Relaxed structures: ErOF

In ErOF, every Er atom was replaced by Y, Gd or Tb. Each began in the structure of ErOF, and the atoms and the lattice relaxed within its symmetry.

ErOF (Cmme), spin-polarized, relaxed in PBEsol (VASP):
{"group": "Cmme", "cell": {"a": 4.741, "b": 4.744, "c": 6.009}, "sites": [["Er", "4g", 0, 0.25, 0.7319], ["F", "4a", 0.25, 0, 0], ["O", "4g", 0, 0.25, 0.3588]]}

ErOF (Cmme), spin-polarized, relaxed in r2SCAN (VASP):
{"group": "Cmme", "cell": {"a": 4.763, "b": 4.764, "c": 6.031}, "sites": [["Er", "4g", 0, 0.25, 0.732], ["F", "4a", 0.25, 0, 0], ["O", "4g", 0, 0.25, 0.3594]]}

ErOF (Cmme), spin-polarized, relaxed in r2SCAN-L (VASP):
{"group": "Cmme", "cell": {"a": 4.77, "b": 4.772, "c": 6.04}, "sites": [["Er", "4g", 0, 0.25, 0.732], ["F", "4a", 0.25, 0, 0], ["O", "4g", 0, 0.25, 0.359]]}

YOF (P4/nmm), relaxed in PBEsol (VASP):
{"group": "P4/nmm", "origin": 2, "cell": {"a": 3.376, "c": 6.016}, "sites": [["F", "2a", 0.25, 0.75, 0], ["O", "2c", 0.25, 0.25, 0.3604], ["Y", "2c", 0.25, 0.25, 0.7318]]}

YOF (P4/nmm), relaxed in PBEsol+U (our DFT code):
{"group": "P4/nmm", "origin": 2, "cell": {"a": 3.378, "c": 6.015}, "sites": [["F", "2a", 0.25, 0.75, 0], ["O", "2c", 0.25, 0.25, 0.3605], ["Y", "2c", 0.25, 0.25, 0.7318]]}

GdOF (Cmme), spin-polarized, relaxed in PBEsol (VASP):
{"group": "Cmme", "cell": {"a": 4.85, "b": 4.854, "c": 6.121}, "sites": [["F", "4a", 0.25, 0, 0], ["Gd", "4g", 0, 0.25, 0.731], ["O", "4g", 0, 0.25, 0.3608]]}

GdOF (Cmme), spin-polarized, relaxed in PBEsol+U (our DFT code):
{"group": "Cmme", "cell": {"a": 4.862, "b": 4.863, "c": 6.134}, "sites": [["F", "4a", 0.25, 0, 0], ["Gd", "4g", 0, 0.25, 0.7313], ["O", "4g", 0, 0.25, 0.3603]]}

GdOF (Cmme), spin-polarized, relaxed in r2SCAN (VASP):
{"group": "Cmme", "cell": {"a": 4.884, "b": 4.886, "c": 6.156}, "sites": [["F", "4a", 0.25, 0, 0], ["Gd", "4g", 0, 0.25, 0.7315], ["O", "4g", 0, 0.25, 0.3609]]}

TbOF (Cmme), spin-polarized, relaxed in PBEsol (VASP):
{"group": "Cmme", "cell": {"a": 4.787, "b": 4.834, "c": 6.094}, "sites": [["F", "4a", 0.25, 0, 0], ["O", "4g", 0, 0.25, 0.6392], ["Tb", "4g", 0, 0.25, 0.2692]]}

TbOF (Cmme), spin-polarized, relaxed in N12 (VASP):
{"group": "Cmme", "cell": {"a": 4.797, "b": 4.87, "c": 6.081}, "sites": [["F", "4a", 0.25, 0, 0], ["O", "4g", 0, 0.25, 0.3623], ["Tb", "4g", 0, 0.25, 0.7318]]}

TbOF (Cmme), spin-polarized, relaxed in PBEsol+U (our DFT code):
{"group": "Cmme", "cell": {"a": 4.803, "b": 4.837, "c": 6.098}, "sites": [["F", "4a", 0.25, 0, 0], ["O", "4g", 0, 0.25, 0.3603], ["Tb", "4g", 0, 0.25, 0.7312]]}

TbOF (Cmme), spin-polarized, relaxed in r2SCAN-L (VASP):
{"group": "Cmme", "cell": {"a": 4.814, "b": 4.874, "c": 6.134}, "sites": [["F", "4a", 0.25, 0, 0], ["O", "4g", 0, 0.25, 0.6395], ["Tb", "4g", 0, 0.25, 0.2685]]}

TbOF (Cmme), held on the lattice of ErOF, spin-polarized, relaxed in PBEsol (VASP):
{"group": "Cmme", "cell": {"a": 4.741, "b": 4.744, "c": 6.01}, "sites": [["F", "4a", 0.25, 0, 0], ["O", "4g", 0, 0.25, 0.3591], ["Tb", "4g", 0, 0.25, 0.7308]]}

TbOF (Cmme), held on the lattice of ErOF, spin-polarized, relaxed in r2SCAN (VASP):
{"group": "Cmme", "cell": {"a": 4.764, "b": 4.765, "c": 6.032}, "sites": [["F", "4a", 0.25, 0, 0], ["O", "4g", 0, 0.25, 0.359], ["Tb", "4g", 0, 0.25, 0.7315]]}
